Ga2AlSbAs2 (C222)

This crystal was built from Ga2AlSb3 (F222; itself made from GaSb by substitution) by replacing 66.7% of the Sb by As in an ordered pattern.

How was it computed?
r2SCAN: meta-GGA DFT, gave the structure
HSE06: hybrid DFT, relaxed for itself
PBEsol: plane-wave DFT, relaxed for itself

Computing times, on virtual CPUs of a shared Intel Xeon server
Method | k-points | One run
r2SCAN | 11×4×4 | 2.7 min on 1 CPU
PBEsol | 11×4×4 | 2.1 min on 1 CPU
r2SCAN+SOC | 11×4×4 | 2.6 min on 4 CPUs
HSE06 | 10×4×4 | 2 min on 8 CPUs
HISS | 10×4×4 | 2.2 min on 8 CPUs
One run is the wall time to compute the 12-atom cell from scratch, at fixed geometry with those k-points, plus any analysis of its bands, orbitals and charges, which differs between methods.

A machine-learned potential finds that this structure, once disturbed, distorts and gains at least 22 meV per atom. HSE06 tends to make a metal's bands too wide and its moments too large, so a GGA is often nearer to measurement. The density of states is a broadened average over interpolated bands, and can be 20% or more from the value at the Fermi level itself.

Where are the atoms?
{"space_group": "C222 (No. 21)", "abc_angstrom": [7.274, 21.909, 3.054], "angles": [90, 90, 90], "sites": [["Al", "4k", 0.25, 0.25, 0.129], ["Ga", "8l", 0.2399, 0.5789, 0.2203], ["As", "2a", 0, 0, 0], ["As", "2c", 0, 0.5, 0.5], ["As", "4g", 0, 0.3324, 0], ["Sb", "4h", 0, 0.1687, 0.5]]}

What is known of its stability?
At 0 K, r2SCAN finds no imaginary vibration at the zone centre, though the machine-learned potential PET-MAD-S 1.6 finds it unstable, with imaginary vibration in a supercell of 48 atoms (down to 94i cm⁻¹). In r2SCAN it is unstable against its elements.

What does the calculation predict?
Property | Method and value
Formation energy (eV/atom) | r2SCAN gives 0.049, HSE06 gives 0.014, PBEsol gives −0.001
Volume per atom (Å³) | r2SCAN gives 20.28, HSE06 gives 20.15, PBEsol gives 19.82
Density of states within 0.4 eV of E_F (states/eV per atom) | r2SCAN gives 0.33, HSE06 gives 0.29, PBEsol gives 0.35

It has no band gap in r2SCAN. It has none in HSE06 or HISS either.